Relaxed structures: GaS

In a sheet of GaS, every Ga atom was replaced by Al or In. Each began in the structure of GaS, and the atoms and the in-plane lattice relaxed within its symmetry.

A sheet of GaS, relaxed in r2SCAN (VASP):
4
Lattice="3.5972 0 0 -1.7986 3.1153 0 0 0 17.6208" pbc="T T F"
S 0 2.077 6.524
Ga 0 0 7.591
Ga 0 0 10.029
S 1.799 1.038 11.097

A sheet of GaS, relaxed in PBEsol+D3 (GPAW):
4
Lattice="3.5821 0 0 -1.791 3.1022 0 0 0 17.6208" pbc="T T F"
S 0 2.068 6.497
Ga 0 0 7.596
Ga 0 0 10.025
S 1.791 1.034 11.124

A sheet of GaS, relaxed in SCAN (GPAW):
4
Lattice="3.6067 0 0 -1.8033 3.1235 0 0 0 17.6208" pbc="T T F"
S 0 2.082 6.519
Ga 0 0 7.593
Ga 0 0 10.027
S 1.803 1.041 11.102

A sheet of GaS, relaxed in optB88-vdW (SIESTA):
4
Lattice="3.6567 0 0 -1.8283 3.1668 0 0 0 17.6208" pbc="T T F"
S 0 2.111 6.465
Ga 0 0 7.575
Ga 0 0 10.046
S 1.828 1.056 11.156

A sheet of AlS, relaxed in r2SCAN (VASP):
4
Lattice="3.5766 0 0 -1.7883 3.0974 0 0 0 17.7701" pbc="T T F"
S 0 2.065 6.552
Al 0 0 7.593
Al 0 0 10.177
S 1.788 1.032 11.218

A sheet of AlS, relaxed in PBEsol (Quantum ESPRESSO):
4
Lattice="3.5474 0 0 -1.7737 3.0721 0 0 0 17.7701" pbc="T T F"
S 0 2.048 6.52
Al 0 0 7.595
Al 0 0 10.175
S 1.774 1.024 11.25

A sheet of AlS, relaxed in SCAN (GPAW):
4
Lattice="3.5783 0 0 -1.7892 3.0989 0 0 0 17.7701" pbc="T T F"
S 0 2.066 6.555
Al 0 0 7.595
Al 0 0 10.175
S 1.789 1.033 11.216

A sheet of AlS, relaxed in optB88-vdW (SIESTA):
4
Lattice="3.6149 0 0 -1.8075 3.1306 0 0 0 17.7701" pbc="T T F"
S 0 2.087 6.497
Al 0 0 7.581
Al 0 0 10.189
S 1.807 1.044 11.273

A sheet of InS, relaxed in PBEsol+D3 (GPAW):
4
Lattice="3.8219 0 0 -1.9109 3.3098 0 0 0 18.1997" pbc="T T F"
S 0 2.207 6.53
In 0 0 7.723
In 0 0 10.477
S 1.911 1.103 11.67

A sheet of InS, relaxed in SCAN (GPAW):
4
Lattice="3.8692 0 0 -1.9346 3.3508 0 0 0 18.1997" pbc="T T F"
S 0 2.234 6.548
In 0 0 7.72
In 0 0 10.48
S 1.935 1.117 11.652

A sheet of InS, relaxed in optB88-vdW (SIESTA):
4
Lattice="3.9424 0 0 -1.9712 3.4142 0 0 0 18.1997" pbc="T T F"
S 0 2.276 6.478
In 0 0 7.689
In 0 0 10.511
S 1.971 1.138 11.722

A sheet of AlS, held on the lattice of GaS, relaxed in r2SCAN (VASP):
4
Lattice="3.5966 0 0 -1.7983 3.1148 0 0 0 17.6208" pbc="T T F"
S 0 2.077 6.488
Al 0 0 7.519
Al 0 0 10.102
S 1.798 1.038 11.133

A sheet of AlS, held on the lattice of GaS, relaxed in PBEsol (Quantum ESPRESSO):
4
Lattice="3.5732 0 0 -1.7866 3.0945 0 0 0 17.6208" pbc="T T F"
S 0 2.063 6.459
Al 0 0 7.522
Al 0 0 10.099
S 1.787 1.031 11.161

A sheet of AlS, held on the lattice of GaS, relaxed in SCAN (GPAW):
4
Lattice="3.6068 0 0 -1.8034 3.1236 0 0 0 17.6208" pbc="T T F"
S 0 2.082 6.499
Al 0 0 7.524
Al 0 0 10.097
S 1.803 1.041 11.122

A sheet of AlS, held on the lattice of GaS, relaxed in optB88-vdW (SIESTA):
4
Lattice="3.6568 0 0 -1.8284 3.1669 0 0 0 17.6208" pbc="T T F"
S 0 2.111 6.443
Al 0 0 7.508
Al 0 0 10.113
S 1.828 1.056 11.177
